Relaxed structures: Ga6PAs2Sb3

In Ga6PAs2Sb3, every Ga atom was replaced by Al or In. Each began in the structure of Ga6PAs2Sb3, and the atoms and the lattice relaxed within its symmetry.

Al6PAs2Sb3 (Cm), relaxed in r2SCAN:
{"group": "Cm", "cell": {"a": 21.657, "b": 4.167, "c": 7.219, "beta": 109.44}, "sites": [["Al", "2a", 0.0044, 0.5, 0.528], ["Al", "2a", 0.0061, 0, 0.9855], ["Al", "2a", 0.1642, 0.5, 0.9953], ["Al", "2a", 0.1727, 0, 0.5074], ["Al", "2a", 0.3242, 0.5, 0.4876], ["Al", "2a", 0.3278, 0, 0.9964], ["As", "2a", 0.2047, 0.5, 0.3672], ["As", "2a", 0.2059, 0, 0.8761], ["P", "2a", 0.0455, 0.5, 0.8805], ["Sb", "2a", 0.0444, 0, 0.3773], ["Sb", "2a", 0.3749, 0, 0.3789], ["Sb", "2a", 0.3751, 0.5, 0.8699]]}

Al6PAs2Sb3 (Cm), relaxed in PBEsol (doubtful: it relaxed to a cell whose proportions differ from the given one's by over 8%):
{"group": "Cm", "cell": {"a": 21.598, "b": 4.159, "c": 7.2, "beta": 109.42}, "sites": [["Al", "2a", 0.172, 0.5, 0.0032], ["Al", "2a", 0.1761, 0, 0.5132], ["Al", "2a", 0.3272, 0.5, 0.4922], ["Al", "2a", 0.3359, 0, 0.0051], ["Al", "2a", 0.4939, 0.5, 0.015], ["Al", "2a", 0.4954, 0, 0.4712], ["As", "2a", 0.294, 0.5, 0.1236], ["As", "2a", 0.2958, 0, 0.6336], ["P", "2a", 0.4544, 0, 0.1188], ["Sb", "2a", 0.1248, 0.5, 0.6205], ["Sb", "2a", 0.1249, 0, 0.1307], ["Sb", "2a", 0.4557, 0.5, 0.623]]}

In6PAs2Sb3 (started in P1), relaxed in PBEsol (doubtful: it relaxed to a cell whose proportions differ from the given one's by over 8%):
{"group": "Cm", "cell": {"a": 23.036, "b": 4.429, "c": 7.682, "beta": 109.4}, "sites": [["As", "2a", 0.2933, 0.5, 0.1228], ["As", "2a", 0.2957, 0, 0.633], ["In", "2a", 0.171, 0.5, 0.002], ["In", "2a", 0.1757, 0, 0.5129], ["In", "2a", 0.3277, 0.5, 0.4916], ["In", "2a", 0.3356, 0, 0.005], ["In", "2a", 0.4948, 0.5, 0.0137], ["In", "2a", 0.4957, 0, 0.4737], ["P", "2a", 0.455, 0, 0.1195], ["Sb", "2a", 0.1246, 0.5, 0.6206], ["Sb", "2a", 0.125, 0, 0.1316], ["Sb", "2a", 0.4559, 0.5, 0.6234]]}

Al6PAs2Sb3 (P1), held on the lattice of Ga6PAs2Sb3, relaxed in r2SCAN:
12
Lattice="0.0003 -4.1493 -0.0006 2.3966 -0.0012 -6.7846 8.3842 2.075 6.7837" pbc="T T T"
Sb 2.448 -0.001 -4.226
Al 4.905 -0.001 -3.341
Al 1.227 -2.076 -3.2
Sb 8.401 -2.075 -0.885
P 1.269 -2.075 -0.81
As 4.737 0 -0.842
Al 0.169 -0.001 -0.098
Al 3.553 -2.075 -0.032
Al 7.077 -0.001 -0.025
As 3.531 -2.074 2.488
Sb 7.177 0.001 2.57
Al 5.82 -2.074 3.306

Al6PAs2Sb3 (P1), held on the lattice of Ga6PAs2Sb3, relaxed in PBEsol (doubtful: it relaxed to a cell whose proportions differ from the given one's by over 8%):
12
Lattice="0.0003 -4.1393 -0.0015 2.3878 -0.0027 -6.7612 8.3601 2.0716 6.763" pbc="T T T"
Sb 2.438 -0.002 -4.214
Al 4.89 -0.002 -3.326
Al 1.225 -2.072 -3.184
Sb 8.378 -2.07 -0.885
P 1.263 -2.07 -0.801
As 4.723 0 -0.835
Al 0.169 -0.001 -0.102
Al 3.541 -2.07 -0.035
Al 7.059 -0.001 -0.021
As 3.511 -2.068 2.475
Sb 7.161 0.001 2.568
Al 5.798 -2.069 3.289
